Relaxed structures from a DFT study of Er on Hf's site in HfO2 (P21/c)

They can include metastable forms and reference structures, such as a clean host or a free molecule. Learned potentials proposed many of the starting structures, and made any amorphous part.

A periodic cell (ErHf23O48, charge -1), relaxed in r2SCAN:
72
Lattice="5.9776 -5.1817 -5.2301 5.9776 5.1817 -5.2301 3.3847 0 10.4407" pbc="T T T"
O 8.46 0.855 -7.033
Hf 10.204 -0.204 -6.768
Hf 7.314 -2.805 -6.31
Hf 7.293 2.377 -6.317
O 9.036 -1.705 -6.066
O 10.855 1.239 -5.33
O 6.165 3.855 -5.191
O 6.226 -1.25 -5.114
O 11.349 -1.252 -5.114
O 8.068 -3.373 -4.459
O 8.039 1.732 -4.424
Hf 9.759 -2.363 -4.163
Hf 9.783 2.801 -4.142
Hf 6.872 0.216 -3.709
Hf 11.982 0.217 -3.704
O 8.606 -0.841 -3.431
O 5.236 -3.797 -2.676
O 5.296 1.309 -2.745
O 10.41 1.338 -2.727
O 5.81 -1.327 -2.504
O 10.899 -1.325 -2.499
O 5.723 3.781 -2.476
O 2.501 0.86 -1.809
O 7.611 0.871 -1.81
O 12.717 0.861 -1.81
O 7.647 -4.295 -1.721
Hf 4.223 -0.226 -1.535
Hf 9.329 -0.212 -1.531
Hf 14.444 -0.22 -1.544
Hf 6.441 -2.82 -1.089
Hf 6.428 2.366 -1.091
O 3.044 -1.727 -0.81
O 8.16 -1.713 -0.811
O 8.155 3.448 -0.812
O 4.87 1.251 -0.128
O 9.979 1.258 -0.123
O 5.358 -1.254 0.107
O 10.468 -1.251 0.108
O 7.163 -3.431 0.837
O 7.175 1.725 0.812
O 12.285 1.736 0.803
Hf 8.9 -2.373 1.078
Hf 8.896 2.807 1.073
Er 0.889 0.186 1.513
Hf 6.004 0.211 1.526
Hf 11.12 0.22 1.514
O 2.715 -0.901 1.842
O 7.737 -0.854 1.792
O 12.841 -0.849 1.762
O 7.728 4.319 1.789
O 9.557 -3.853 2.467
O 4.446 1.344 2.487
O 9.541 1.341 2.485
O 4.996 -1.34 2.736
O 10.036 -1.335 2.714
O 10.045 3.846 2.695
O 6.75 0.871 3.416
Hf 3.354 -0.222 3.695
Hf 8.467 -0.22 3.689
Hf 5.583 -2.805 4.135
Hf 5.565 2.375 4.126
O 7.293 -1.716 4.41
O 7.256 3.467 4.397
O 9.072 -3.886 5.036
O 9.111 1.237 5.095
O 4.012 1.26 5.109
O 4.49 -1.256 5.331
O 6.313 1.719 6.021
Hf 8.05 -2.385 6.304
Hf 8.024 2.8 6.289
Hf 5.143 0.212 6.739
O 6.866 -0.874 7.018

A periodic cell (ErHf23O48, charge +1), relaxed in r2SCAN:
72
Lattice="5.9776 -5.1817 -5.2301 5.9776 5.1817 -5.2301 3.3847 0 10.4407" pbc="T T T"
O 8.428 0.8 -7.016
Hf 10.134 -0.256 -6.716
Hf 7.285 2.36 -6.337
O 8.947 -1.849 -5.898
O 10.833 1.249 -5.34
O 6.129 3.804 -5.218
O 6.268 -1.292 -5.129
O 11.32 -1.251 -5.102
O 8.011 1.756 -4.436
Hf 9.751 2.784 -4.163
Hf 9.838 -2.332 -4.046
Hf 6.877 0.219 -3.723
Hf 12.001 0.233 -3.736
O 7.986 -3.324 -3.451
O 8.657 -0.764 -3.459
O 5.281 1.306 -2.732
O 10.453 1.352 -2.743
O 5.245 -3.848 -2.639
O 5.778 -1.299 -2.529
O 10.914 -1.322 -2.5
O 5.695 3.783 -2.458
O 7.9 -3.955 -2.077
O 12.798 0.934 -1.902
O 7.626 0.929 -1.848
O 2.439 0.862 -1.743
Hf 14.443 -0.244 -1.572
Hf 4.178 -0.198 -1.535
Hf 9.321 -0.175 -1.546
Hf 6.354 -2.735 -1.121
Hf 6.421 2.361 -1.093
O 3.036 -1.744 -0.831
O 8.095 -1.629 -0.825
O 8.108 3.575 -0.821
O 4.843 1.262 -0.099
O 10.008 1.276 -0.146
O 5.352 -1.268 0.083
O 10.444 -1.258 0.084
O 7.251 -3.591 0.586
O 7.211 1.695 0.755
O 12.357 1.663 0.771
Hf 8.876 -2.378 0.987
Hf 8.898 2.813 1.048
Er 0.794 0.036 1.494
Hf 6.036 0.21 1.497
Hf 11.123 0.212 1.491
O 2.72 -0.874 1.823
O 7.692 -0.941 1.805
O 7.696 4.26 1.82
O 12.786 -0.939 1.853
O 9.536 -3.844 2.409
O 4.519 1.335 2.491
O 9.551 1.333 2.452
O 5.007 -1.333 2.736
O 10.008 -1.332 2.655
O 10.033 3.845 2.678
O 6.794 0.897 3.381
Hf 3.476 -0.264 3.66
Hf 8.453 -0.216 3.676
Hf 10.591 -2.74 3.975
Hf 5.624 -2.823 4.127
Hf 5.585 2.37 4.13
O 7.314 -1.708 4.448
O 7.214 3.524 4.444
O 9.226 -3.895 5.044
O 4.021 1.235 5.066
O 9.1 1.209 5.095
O 4.512 -1.276 5.315
O 6.304 1.685 6.016
Hf 8.068 -2.384 6.317
Hf 7.991 2.759 6.295
Hf 5.13 0.187 6.731
O 6.846 -0.89 7.029

A periodic cell (ErHf23O48, charge +1), relaxed in r2SCAN:
72
Lattice="5.9776 -5.1817 -5.2301 5.9776 5.1817 -5.2301 3.3847 0 10.4407" pbc="T T T"
O 8.534 0.932 -7.01
Hf 10.231 -0.19 -6.71
Hf 7.314 -2.763 -6.265
Hf 7.313 2.403 -6.289
O 9.037 -1.675 -6.007
O 10.889 1.307 -5.238
O 6.169 3.876 -5.185
O 11.343 -1.259 -5.09
O 6.237 -1.228 -5.081
O 8.042 -3.356 -4.364
O 8.03 1.792 -4.367
Hf 9.742 -2.365 -4.118
Hf 9.731 2.85 -4.049
Hf 11.918 0.139 -3.661
Hf 6.879 0.256 -3.682
O 8.614 -0.812 -3.398
O 10.407 1.345 -2.681
O 5.302 1.354 -2.703
O 5.384 -3.759 -2.615
O 10.912 -1.301 -2.47
O 5.786 -1.248 -2.477
O 5.77 3.83 -2.434
O 12.825 1.028 -1.996
O 2.502 0.91 -1.769
O 7.612 0.884 -1.781
Hf 14.458 -0.193 -1.56
Hf 9.313 -0.182 -1.5
Hf 4.192 -0.15 -1.493
Hf 6.306 -2.624 -1.065
Hf 6.451 2.387 -1.056
O 7.553 -4.327 -0.917
O 8.146 -1.711 -0.778
O 8.213 3.425 -0.774
O 3.04 -1.652 -0.707
O 4.88 1.269 -0.07
O 10.031 1.259 -0.085
O 10.486 -1.241 0.144
O 5.366 -1.248 0.174
O 7.446 -3.79 0.495
O 7.214 1.69 0.825
O 12.369 1.693 0.778
Hf 9.016 -2.325 1.091
Hf 8.911 2.796 1.114
Er 0.849 0.154 1.457
Hf 6.027 0.241 1.572
Hf 11.168 0.249 1.559
O 7.703 -0.967 1.834
O 12.875 -0.835 1.845
O 7.687 4.252 1.843
O 2.689 -0.799 2
O 9.583 -3.814 2.475
O 9.58 1.343 2.517
O 4.443 1.348 2.554
O 10.07 -1.301 2.742
O 10.05 3.875 2.722
O 5.001 -1.33 2.796
O 6.801 0.911 3.414
Hf 8.492 -0.209 3.719
Hf 3.483 -0.263 3.823
Hf 5.626 -2.811 4.161
Hf 5.62 2.393 4.154
O 7.291 -1.655 4.48
O 7.234 3.572 4.461
O 9.077 -3.867 5.045
O 4.086 1.272 5.143
O 9.136 1.262 5.116
O 4.536 -1.256 5.381
O 6.36 1.729 6.041
Hf 8.065 -2.349 6.32
Hf 8.038 2.828 6.328
Hf 5.175 0.235 6.779
O 6.857 -0.883 7.088

A periodic cell (ErHf47O96, charge -1), relaxed in r2SCAN:
144
Lattice="-4.249 10.3634 -5.2171 -4.249 -10.3634 -5.2171 -6.8419 0 10.4537" pbc="T T T"
Er -7.61 0.188 -8.922
O -8.763 -1.402 -7.677
O -6.863 -4.315 -7.024
O -6.83 0.887 -6.926
Hf -10.257 -0.212 -6.734
Hf -8.046 -2.818 -6.299
Hf -8.038 2.36 -6.296
O -6.324 -1.734 -6.015
O -6.32 3.473 -6.012
O -4.538 -9.065 -5.394
O -4.489 -3.92 -5.337
O -9.61 1.245 -5.298
O -4.473 1.262 -5.322
O -4.496 6.413 -5.334
O -9.12 -1.258 -5.08
O -7.299 -3.463 -4.4
O -7.312 1.743 -4.371
O -7.31 6.898 -4.412
Hf -5.566 -7.569 -4.128
Hf -10.686 -2.373 -4.123
Hf -5.58 -2.375 -4.133
Hf -5.578 2.804 -4.131
Hf -5.59 7.977 -4.137
Hf -8.465 -4.97 -3.686
Hf -3.351 -4.961 -3.695
Hf -8.474 0.219 -3.678
Hf -3.355 0.218 -3.694
Hf -8.471 5.393 -3.691
Hf -3.352 5.39 -3.7
O -6.748 -6.053 -3.41
O -11.857 -0.869 -3.402
O -6.754 -0.867 -3.411
O -6.751 4.315 -3.411
O -5.002 -8.984 -2.658
O -10.034 -3.85 -2.718
O -4.928 -3.847 -2.727
O -10.042 1.337 -2.704
O -4.931 1.329 -2.722
O -4.926 6.48 -2.735
O -4.421 -6.501 -2.495
O -9.554 -1.339 -2.476
O -4.448 -1.335 -2.495
O -9.544 3.843 -2.487
O -4.44 3.836 -2.492
O -7.726 -4.322 -1.794
O -2.614 -4.309 -1.802
O -12.838 0.862 -1.79
O -7.732 0.859 -1.782
O -2.625 0.866 -1.806
O -7.726 6.045 -1.795
Hf -6.002 -5.408 -1.524
Hf -11.122 -0.222 -1.505
Hf -6.01 -0.218 -1.52
Hf -6.005 4.959 -1.524
Hf -8.898 -2.814 -1.077
Hf -3.798 -2.809 -1.089
Hf -8.901 2.371 -1.071
Hf -3.785 2.373 -1.082
Hf -8.895 7.555 -1.075
O -7.179 -6.912 -0.802
O -12.297 -1.722 -0.786
O -7.181 -1.729 -0.804
O -2.115 -1.711 -0.812
O -7.18 3.453 -0.803
O -2.083 3.473 -0.807
O -7.188 8.638 -0.792
O -10.454 -3.942 -0.112
O -5.365 -3.931 -0.114
O -10.461 1.251 -0.102
O -5.359 1.254 -0.114
O -10.464 6.442 -0.103
O -5.36 6.433 -0.113
O -9.977 -6.443 0.129
O -4.876 -6.436 0.122
O -9.975 -1.261 0.129
O -4.88 -1.256 0.119
O -9.964 3.936 0.121
O -4.873 3.926 0.121
O -8.155 -8.638 0.817
O -13.272 -3.465 0.822
O -8.157 -3.457 0.817
O -8.156 1.723 0.821
O -3.057 1.729 0.812
O -13.245 1.814 0.785
O -8.155 6.903 0.818
Hf -6.435 -7.558 1.094
Hf -11.534 -2.383 1.109
Hf -6.439 -2.375 1.089
Hf -11.552 2.817 1.086
Hf -6.439 2.805 1.089
Hf -9.326 -4.969 1.536
Hf -9.331 0.212 1.543
Hf -4.22 0.216 1.526
Hf -9.33 5.399 1.541
O -7.601 -6.04 1.8
O -7.601 -0.863 1.807
O -2.508 -0.862 1.795
O -12.71 4.343 1.812
O -7.608 4.313 1.808
O -12.623 -0.903 1.859
O -10.893 -3.854 2.512
O -5.781 -3.843 2.496
O -10.883 1.341 2.512
O -5.791 1.337 2.496
O -10.897 6.522 2.507
O -10.415 -6.51 2.736
O -5.3 -1.341 2.73
O -5.3 3.843 2.731
O -10.408 3.855 2.748
O -10.407 9.031 2.718
O -10.344 -1.344 2.756
O -8.577 -4.308 3.422
O -8.577 0.87 3.431
O -3.5 0.851 3.429
O -8.583 6.042 3.428
Hf -11.987 -5.401 3.714
Hf -6.856 -5.39 3.698
Hf -11.984 -0.224 3.715
Hf -6.864 -0.218 3.7
Hf -11.986 4.961 3.712
Hf -6.869 4.96 3.703
Hf -9.753 -2.808 4.149
Hf -9.761 2.373 4.149
Hf -4.649 2.369 4.139
Hf -9.774 7.558 4.15
Hf -9.754 -7.983 4.153
O -8.021 -6.882 4.392
O -8.03 -1.723 4.425
O -8.037 3.455 4.423
O -6.214 1.254 5.105
O -10.851 -6.423 5.348
O -5.725 -1.254 5.338
O -10.908 9.031 5.276
O -10.848 -1.261 5.358
O -10.842 3.914 5.353
O -9.017 -3.451 6.043
O -9.012 1.719 6.042
Hf -7.295 -2.369 6.315
Hf -7.296 2.804 6.316
Hf -5.079 0.217 6.75
O -8.478 -0.868 7.028
O -8.473 4.306 7.037
O -6.641 1.329 7.703
Hf -7.738 -0.22 8.925

A periodic cell (ErHf47O96, charge +1), relaxed in r2SCAN:
144
Lattice="-4.249 10.3634 -5.2171 -4.249 -10.3634 -5.2171 -6.8419 0 10.4537" pbc="T T T"
Er -7.683 0.037 -8.937
O -8.76 -1.401 -7.666
O -6.572 1.204 -7.262
O -6.857 -4.285 -7.029
Hf -10.283 -0.215 -6.714
Hf -8.054 -2.815 -6.288
Hf -8.105 2.453 -6.289
O -6.367 -1.601 -6.014
O -6.368 3.535 -5.99
O -4.375 -9.069 -5.366
O -4.493 -3.927 -5.337
O -4.464 1.228 -5.339
O -9.621 1.263 -5.286
O -4.503 6.4 -5.326
O -9.134 -1.255 -5.075
O -7.225 1.592 -4.572
O -7.276 -3.469 -4.428
O -7.321 6.861 -4.415
Hf -5.577 2.792 -4.155
Hf -5.551 -7.564 -4.111
Hf -10.696 -2.364 -4.109
Hf -5.582 -2.359 -4.133
Hf -5.631 7.941 -4.137
Hf -8.467 -4.965 -3.696
Hf -3.341 -4.951 -3.691
Hf -8.472 0.208 -3.686
Hf -3.354 0.215 -3.687
Hf -8.485 5.375 -3.66
Hf -3.369 5.386 -3.702
O -6.754 -6.069 -3.407
O -11.87 -0.857 -3.373
O -6.776 -0.903 -3.377
O -6.793 4.232 -3.377
O -10.033 -3.847 -2.722
O -4.936 -3.829 -2.726
O -10.043 1.323 -2.686
O -4.918 1.33 -2.73
O -4.94 6.477 -2.728
O -4.945 -8.999 -2.622
O -4.445 -6.466 -2.492
O -9.561 -1.33 -2.469
O -4.449 -1.324 -2.5
O -9.578 3.829 -2.456
O -4.436 3.838 -2.492
O -7.727 -4.299 -1.811
O -2.619 -4.291 -1.811
O -7.699 0.912 -1.836
O -2.591 0.882 -1.814
O -7.719 6.048 -1.802
O -12.887 0.865 -1.69
Hf -6.034 -5.385 -1.523
Hf -11.136 -0.21 -1.483
Hf -6.008 -0.218 -1.517
Hf -6.005 4.944 -1.519
Hf -8.898 -2.796 -1.078
Hf -3.821 -2.812 -1.091
Hf -8.896 2.362 -1.061
Hf -3.771 2.373 -1.084
Hf -8.903 7.536 -1.072
O -7.191 -6.889 -0.766
O -12.308 -1.728 -0.784
O -7.191 -1.71 -0.778
O -2.143 -1.707 -0.802
O -7.194 3.466 -0.773
O -2.048 3.466 -0.792
O -7.201 8.642 -0.775
O -12.357 3.342 -0.634
O -10.452 -3.929 -0.115
O -5.378 -3.946 -0.101
O -10.49 1.264 -0.061
O -5.332 1.258 -0.114
O -10.469 6.418 -0.092
O -5.355 6.436 -0.11
O -4.872 -6.464 0.133
O -9.976 -6.434 0.125
O -9.981 -1.259 0.133
O -4.879 -1.264 0.123
O -4.863 3.921 0.118
O -9.983 3.922 0.155
O -8.167 -8.652 0.841
O -13.281 -3.464 0.818
O -8.147 -3.478 0.824
O -8.137 1.699 0.807
O -3.002 1.698 0.801
O -8.156 6.904 0.824
Hf -6.461 -7.58 1.119
Hf -11.543 -2.401 1.088
Hf -6.427 -2.391 1.104
Hf -6.425 2.805 1.094
Hf -11.46 2.842 1.218
Hf -9.323 -4.962 1.526
Hf -9.287 0.197 1.538
Hf -4.21 0.213 1.523
Hf -9.308 5.413 1.551
O -7.585 -0.884 1.82
O -2.498 -0.872 1.813
O -13.319 1.861 1.847
O -7.607 4.303 1.817
O -12.661 4.404 1.804
O -7.657 -6.114 1.891
O -12.602 -0.886 1.853
O -10.884 -3.857 2.502
O -5.813 -3.889 2.526
O -10.803 1.324 2.534
O -5.777 1.327 2.494
O -10.88 6.528 2.521
O -10.443 -6.505 2.705
O -5.281 -1.363 2.732
O -5.291 3.843 2.73
O -10.411 9.035 2.724
O -10.329 -1.356 2.767
O -10.4 3.844 2.761
O -8.546 0.854 3.44
O -3.488 0.867 3.429
O -8.574 6.04 3.431
O -8.602 -4.375 3.463
Hf -12.012 -5.374 3.71
Hf -11.847 -0.279 3.696
Hf -6.842 -0.23 3.708
Hf -12.003 4.982 3.721
Hf -6.853 4.967 3.697
Hf -6.899 -5.45 3.757
Hf -9.851 -7.921 4.019
Hf -4.653 2.372 4.146
Hf -9.773 7.542 4.144
Hf -9.727 -2.837 4.163
Hf -9.733 2.353 4.163
O -8.013 -1.749 4.423
O -8.034 3.459 4.419
O -6.208 1.252 5.106
O -10.83 -1.281 5.347
O -10.947 8.987 5.255
O -10.811 -6.453 5.351
O -5.721 -1.26 5.35
O -10.855 3.892 5.353
O -9.019 -3.444 6.048
O -9.009 1.71 6.037
Hf -7.288 -2.379 6.318
Hf -7.315 2.814 6.287
Hf -5.091 0.2 6.761
O -8.478 -0.881 7.044
O -8.489 4.312 7.038
O -6.659 1.343 7.686
Hf -7.748 -0.249 8.917

A periodic cell (ErHf47O96, charge +1), relaxed in r2SCAN:
144
Lattice="-4.249 10.3634 -5.2171 -4.249 -10.3634 -5.2171 -6.8419 0 10.4537" pbc="T T T"
Er -7.651 0.13 -9.004
O -9.103 1.403 -7.854
O -8.732 -1.389 -7.67
O -6.858 -4.314 -7.028
Hf -10.244 -0.217 -6.727
Hf -8.033 -2.827 -6.3
Hf -8.174 2.543 -6.319
O -6.934 0.838 -6.155
O -6.284 -1.759 -6.01
O -6.339 3.454 -6.03
O -4.544 -9.072 -5.399
O -4.476 -3.923 -5.33
O -9.562 1.28 -5.253
O -4.41 1.258 -5.329
O -4.487 6.413 -5.344
O -9.139 -1.282 -5.089
O -7.035 1.371 -4.752
O -7.299 -3.479 -4.411
O -7.296 6.873 -4.419
Hf -5.575 -7.549 -4.151
Hf -5.462 2.838 -4.16
Hf -10.716 -2.39 -4.128
Hf -5.589 -2.392 -4.124
Hf -5.598 7.967 -4.141
Hf -8.487 -4.969 -3.699
Hf -3.348 -4.941 -3.705
Hf -8.543 0.121 -3.661
Hf -3.321 0.228 -3.687
Hf -8.47 5.397 -3.676
Hf -3.33 5.414 -3.696
O -6.768 -6.049 -3.411
O -11.866 -0.881 -3.378
O -6.802 -0.934 -3.383
O -6.795 4.179 -3.417
O -4.915 1.35 -2.753
O -10.044 -3.834 -2.715
O -4.933 -3.832 -2.718
O -10.053 1.32 -2.691
O -4.931 6.481 -2.742
O -4.464 -6.444 -2.509
O -9.554 -1.317 -2.468
O -4.459 -1.314 -2.496
O -9.555 3.84 -2.488
O -4.425 3.848 -2.512
O -7.65 1.007 -1.978
O -7.745 -4.287 -1.802
O -2.618 -4.304 -1.808
O -12.849 0.874 -1.77
O -2.618 0.871 -1.812
O -7.704 6.049 -1.827
Hf -6.059 -5.354 -1.53
Hf -11.149 -0.203 -1.483
Hf -6.007 -0.208 -1.546
Hf -6.002 4.946 -1.531
Hf -8.915 -2.796 -1.05
Hf -3.804 -2.8 -1.087
Hf -8.897 2.385 -1.08
Hf -3.778 2.375 -1.086
Hf -8.896 7.552 -1.085
O -7.16 -6.906 -0.792
O -7.219 -1.659 -0.778
O -2.122 -1.708 -0.807
O -7.194 3.485 -0.778
O -2.078 3.48 -0.803
O -7.188 8.651 -0.797
O -12.335 -1.675 -0.727
O -10.477 -3.911 -0.092
O -5.37 -3.932 -0.107
O -10.46 1.262 -0.092
O -5.344 1.256 -0.129
O -10.461 6.439 -0.108
O -5.363 6.422 -0.121
O -4.862 -6.45 0.132
O -9.962 -6.428 0.128
O -4.877 -1.258 0.116
O -9.964 3.926 0.124
O -4.871 3.919 0.106
O -10.002 -1.252 0.15
O -8.152 -8.647 0.82
O -8.15 -3.456 0.811
O -13.285 -3.421 0.842
O -8.122 1.676 0.766
O -3.033 1.721 0.803
O -8.154 6.885 0.799
O -13.272 1.809 0.862
Hf -6.469 -7.564 1.122
Hf -6.438 -2.358 1.094
Hf -11.568 -2.347 1.144
Hf -11.559 2.807 1.098
Hf -6.434 2.808 1.087
Hf -9.332 -4.957 1.535
Hf -9.322 0.222 1.541
Hf -4.206 0.214 1.521
Hf -9.328 5.386 1.539
O -7.611 -6.04 1.811
O -7.608 -0.87 1.826
O -2.477 -0.853 1.81
O -12.718 4.343 1.81
O -7.615 4.295 1.825
O -12.653 -0.831 1.984
O -10.896 -3.837 2.516
O -5.775 -3.846 2.499
O -10.901 1.327 2.535
O -5.764 1.335 2.491
O -10.895 6.513 2.506
O -10.407 -6.509 2.746
O -5.288 -1.334 2.728
O -10.413 3.847 2.743
O -5.295 3.85 2.731
O -10.402 9.025 2.716
O -10.337 -1.342 2.782
O -8.574 -4.318 3.425
O -8.558 0.889 3.413
O -3.45 0.882 3.417
O -8.575 6.06 3.427
Hf -11.976 -5.392 3.711
Hf -6.86 -5.4 3.71
Hf -6.85 -0.217 3.702
Hf -11.993 4.971 3.689
Hf -6.861 4.973 3.708
Hf -11.851 -0.284 3.799
Hf -9.72 2.38 4.134
Hf -4.642 2.376 4.135
Hf -9.772 7.553 4.138
Hf -9.762 -7.974 4.17
Hf -9.723 -2.831 4.157
O -8.029 -6.898 4.415
O -8.021 -1.719 4.43
O -8.025 3.472 4.431
O -6.202 1.261 5.102
O -5.712 -1.255 5.336
O -10.84 3.919 5.348
O -10.923 9.027 5.259
O -10.853 -6.423 5.353
O -10.822 -1.267 5.369
O -9.001 -3.453 6.042
O -8.989 1.732 6.041
Hf -7.277 -2.374 6.311
Hf -7.279 2.814 6.322
Hf -5.087 0.215 6.756
O -8.468 -0.874 7.031
O -8.463 4.323 7.032
O -6.639 1.334 7.707
Hf -7.742 -0.222 8.909

A periodic cell (ErHf23O48, charge +1), relaxed in HSE06:
72
Lattice="5.9776 -5.1817 -5.2301 5.9776 5.1817 -5.2301 3.3847 0 10.4407" pbc="T T T"
O 8.42 0.791 -7.012
Hf 10.133 -0.259 -6.718
Hf 7.282 2.36 -6.34
O 8.947 -1.854 -5.891
O 10.831 1.245 -5.335
O 6.122 3.797 -5.232
O 6.273 -1.297 -5.127
O 11.317 -1.254 -5.104
O 8.004 1.767 -4.435
Hf 9.754 2.777 -4.164
Hf 9.842 -2.33 -4.048
Hf 6.878 0.218 -3.723
Hf 12.001 0.231 -3.735
O 8.668 -0.75 -3.465
O 7.981 -3.297 -3.41
O 5.279 1.303 -2.73
O 10.456 1.352 -2.735
O 5.241 -3.844 -2.632
O 5.777 -1.299 -2.53
O 10.908 -1.323 -2.505
O 5.691 3.78 -2.46
O 7.905 -3.94 -2.101
O 7.629 0.935 -1.853
O 12.802 0.939 -1.907
O 2.436 0.854 -1.734
Hf 14.444 -0.245 -1.575
Hf 4.18 -0.2 -1.535
Hf 9.321 -0.173 -1.546
Hf 6.352 -2.739 -1.12
Hf 6.418 2.361 -1.095
O 3.036 -1.748 -0.83
O 8.089 -1.624 -0.82
O 8.095 3.598 -0.818
O 4.842 1.259 -0.097
O 10.008 1.278 -0.143
O 5.353 -1.274 0.081
O 10.44 -1.26 0.08
O 7.253 -3.601 0.579
O 7.212 1.692 0.746
O 12.359 1.656 0.77
Hf 8.874 -2.383 0.985
Hf 8.897 2.813 1.044
Er 0.811 0.043 1.485
Hf 6.036 0.208 1.497
Hf 11.12 0.208 1.491
O 2.747 -0.865 1.816
O 7.689 -0.946 1.81
O 7.692 4.252 1.828
O 12.782 -0.945 1.859
O 9.538 -3.849 2.412
O 4.528 1.334 2.491
O 9.549 1.332 2.453
O 5.01 -1.334 2.737
O 10.007 -1.333 2.653
O 10.033 3.843 2.668
O 6.797 0.898 3.379
Hf 3.483 -0.265 3.657
Hf 8.455 -0.217 3.678
Hf 10.595 -2.74 3.975
Hf 5.628 -2.822 4.13
Hf 5.582 2.372 4.129
O 7.317 -1.708 4.455
O 7.203 3.533 4.453
O 9.225 -3.889 5.041
O 4.021 1.237 5.065
O 9.101 1.205 5.097
O 4.508 -1.276 5.307
O 6.301 1.685 6.016
Hf 8.07 -2.383 6.32
Hf 7.99 2.758 6.295
Hf 5.128 0.185 6.731
O 6.841 -0.893 7.035

A periodic cell (ErHf23O48, charge -1), relaxed in HSE06:
72
Lattice="5.9776 -5.1817 -5.2301 5.9776 5.1817 -5.2301 3.3847 0 10.4407" pbc="T T T"
O 8.459 0.852 -7.034
Hf 10.204 -0.203 -6.768
Hf 7.313 -2.803 -6.312
Hf 7.294 2.375 -6.319
O 9.036 -1.704 -6.065
O 10.857 1.241 -5.327
O 6.159 3.846 -5.2
O 6.223 -1.25 -5.117
O 11.348 -1.253 -5.115
O 8.071 -3.362 -4.463
O 8.038 1.732 -4.426
Hf 9.763 -2.361 -4.162
Hf 9.782 2.798 -4.142
Hf 6.871 0.215 -3.709
Hf 11.982 0.215 -3.705
O 8.607 -0.839 -3.43
O 5.231 -3.793 -2.668
O 5.297 1.305 -2.744
O 10.413 1.338 -2.725
O 5.808 -1.326 -2.504
O 10.898 -1.325 -2.5
O 5.716 3.777 -2.475
O 2.501 0.861 -1.81
O 7.611 0.872 -1.812
O 12.716 0.861 -1.814
O 7.649 -4.294 -1.713
Hf 4.222 -0.225 -1.535
Hf 9.33 -0.212 -1.533
Hf 14.444 -0.218 -1.545
Hf 6.441 -2.819 -1.089
Hf 6.426 2.367 -1.091
O 3.043 -1.726 -0.808
O 8.159 -1.711 -0.807
O 8.156 3.447 -0.811
O 4.872 1.251 -0.125
O 9.981 1.258 -0.121
O 5.356 -1.255 0.106
O 10.466 -1.252 0.106
O 7.162 -3.428 0.838
O 7.175 1.724 0.809
O 12.284 1.736 0.801
Hf 8.901 -2.375 1.078
Hf 8.896 2.806 1.072
Er 0.888 0.185 1.509
Hf 6.003 0.211 1.526
Hf 11.121 0.219 1.514
O 2.726 -0.903 1.847
O 7.738 -0.854 1.792
O 12.841 -0.85 1.763
O 7.728 4.319 1.791
O 9.558 -3.854 2.467
O 4.446 1.342 2.489
O 9.543 1.34 2.485
O 4.996 -1.339 2.735
O 10.033 -1.333 2.711
O 10.043 3.846 2.692
O 6.751 0.872 3.413
Hf 3.356 -0.222 3.698
Hf 8.466 -0.219 3.689
Hf 5.585 -2.804 4.135
Hf 5.564 2.375 4.126
O 7.293 -1.713 4.413
O 7.254 3.468 4.399
O 9.07 -3.882 5.032
O 9.113 1.237 5.096
O 4.014 1.261 5.111
O 4.489 -1.257 5.329
O 6.313 1.718 6.019
Hf 8.05 -2.386 6.304
Hf 8.025 2.798 6.291
Hf 5.142 0.211 6.739
O 6.866 -0.874 7.021

A periodic cell (ErHf23O48, net moment 1 μB), relaxed in HSE06:
72
Lattice="5.9776 -5.1817 -5.2301 5.9776 5.1817 -5.2301 3.3847 0 10.4407" pbc="T T T"
O 8.445 0.841 -7.036
Hf 10.18 -0.2 -6.766
Hf 7.287 2.367 -6.32
O 9.036 -1.715 -6.037
O 10.856 1.243 -5.329
O 6.146 3.822 -5.196
O 6.25 -1.285 -5.119
O 11.385 -1.232 -5.122
O 8.123 -3.391 -4.441
O 8.042 1.715 -4.419
Hf 9.906 -2.307 -4.151
Hf 9.78 2.796 -4.149
Hf 6.858 0.204 -3.713
Hf 12.009 0.248 -3.701
O 8.575 -0.942 -3.433
O 5.219 -3.797 -2.672
O 5.296 1.294 -2.737
O 10.411 1.333 -2.73
O 5.801 -1.331 -2.512
O 10.919 -1.31 -2.509
O 5.7 3.761 -2.47
O 7.648 -4.274 -1.75
O 7.623 0.859 -1.834
O 12.729 0.881 -1.814
O 2.481 0.86 -1.728
Hf 4.222 -0.234 -1.525
Hf 9.338 -0.214 -1.53
Hf 14.44 -0.221 -1.539
Hf 6.429 -2.81 -1.094
Hf 6.447 2.348 -1.103
O 3.04 -1.746 -0.813
O 8.154 -1.702 -0.812
O 8.159 3.449 -0.838
O 4.857 1.264 -0.116
O 9.977 1.26 -0.128
O 5.352 -1.245 0.101
O 10.465 -1.248 0.092
O 7.168 -3.42 0.82
O 7.169 1.727 0.798
O 12.283 1.741 0.798
Hf 8.896 -2.367 1.059
Hf 8.892 2.807 1.067
Er 0.822 0.118 1.536
Hf 6.008 0.203 1.529
Hf 11.118 0.23 1.502
O 2.729 -0.856 1.803
O 7.736 -0.852 1.791
O 12.836 -0.853 1.767
O 7.738 4.327 1.791
O 9.563 -3.838 2.465
O 9.538 1.346 2.482
O 4.458 1.364 2.49
O 4.982 -1.334 2.732
O 10.031 -1.32 2.692
O 10.04 3.852 2.702
O 6.748 0.873 3.417
Hf 3.356 -0.208 3.69
Hf 8.451 -0.209 3.683
Hf 5.579 -2.795 4.135
Hf 10.658 -2.759 4.06
Hf 5.567 2.373 4.137
O 7.296 -1.708 4.419
O 7.25 3.468 4.405
O 9.115 -3.881 5.043
O 9.107 1.213 5.106
O 4.006 1.262 5.106
O 4.483 -1.252 5.333
O 6.29 1.716 6.043
Hf 8.034 -2.383 6.306
Hf 8.003 2.777 6.294
Hf 5.125 0.194 6.744
O 6.856 -0.862 7.035
